Ni5Pd3Au6Al2 (C2)

This crystal was built from Pd4Au3Al (I4/mmm) by replacing 62.5% of the Pd by Ni in an ordered pattern.

We optimised the atoms and lattice with plane-wave r2SCAN in VASP, keeping the symmetry. For comparison we relaxed it with PBEsol (VASP) and the machine-learned potential PET-OMat-S.

Computing times, on virtual CPUs of a shared Intel Xeon server
Method | k-points | One run
r2SCAN (VASP) | 5×5×5 | not given
r2SCAN (GPAW) | 5×5×5 | 21 min on 8 CPUs
PBEsol (VASP) | 5×5×5 | not given
PET-OMat-S | n/a | under 1 s on 1 CPU
One run is the wall time to compute the 16-atom cell from scratch, at fixed geometry with those k-points, plus any analysis of its bands, orbitals and charges, which differs between methods.

The properties listed below are for a state with no moment on Ni. The density of states is a broadened average over interpolated bands, and can be 20% or more from the value at the Fermi level itself. A review of the runs doubts the density of states, as the average over energy may be far from the value at the Fermi level itself, and can even change the other way.

The crystal is monoclinic (C2). Its primitive cell in POSCAR format:
Ni5Pd3Au6Al2
1.0
-3.9788 3.9421 0
-3.9842 -3.9475 0
1.9921 1.9737 7.2919
Al Ni Pd Au
2 5 3 6
Direct
0.0006 0.4993 0.9976
0.4994 0.9983 0.9976
0.75 0.3632 0.2265
0.25 0.8751 0.2502
0.25 0.6245 0.749
0.75 0.6309 0.7617
0.25 0.1309 0.7618
0.75 0.136 0.7719
0.75 0.8693 0.2386
0.25 0.368 0.236
0.0181 0.9772 0.9931
0.4819 0.5158 0.9931
0.0001 0.2553 0.5043
0.4999 0.749 0.5043
0.499 0.2549 0.5071
0.001 0.7522 0.5071

At 0 K, PET-OMat-S finds no imaginary vibration in a supercell of 64 atoms. Its r2SCAN energy of mixing from Pd4Au3Al and Ni4Au3Al in the I4/mmm structure is +24 meV/atom.

Formation energy (eV/atom): r2SCAN gives −0.186, PBEsol gives −0.221, PET-OMat-S gives −0.202
Volume per atom (Å³): r2SCAN gives 14.32, PBEsol gives 14.02, PET-OMat-S gives 14.65
Bulk modulus (GPa): PET-OMat-S gives 157
Density of states within 0.4 eV of E_F (states/eV per atom): r2SCAN gives 0.68, PBEsol gives 0.73

It has no band gap in r2SCAN, and the states at the Fermi level are mainly Ni d. With 7×7×7 k-points in place of 5×5×5, r2SCAN gives a density of states within 0.4 eV of E_F of 0.76 states/eV per atom.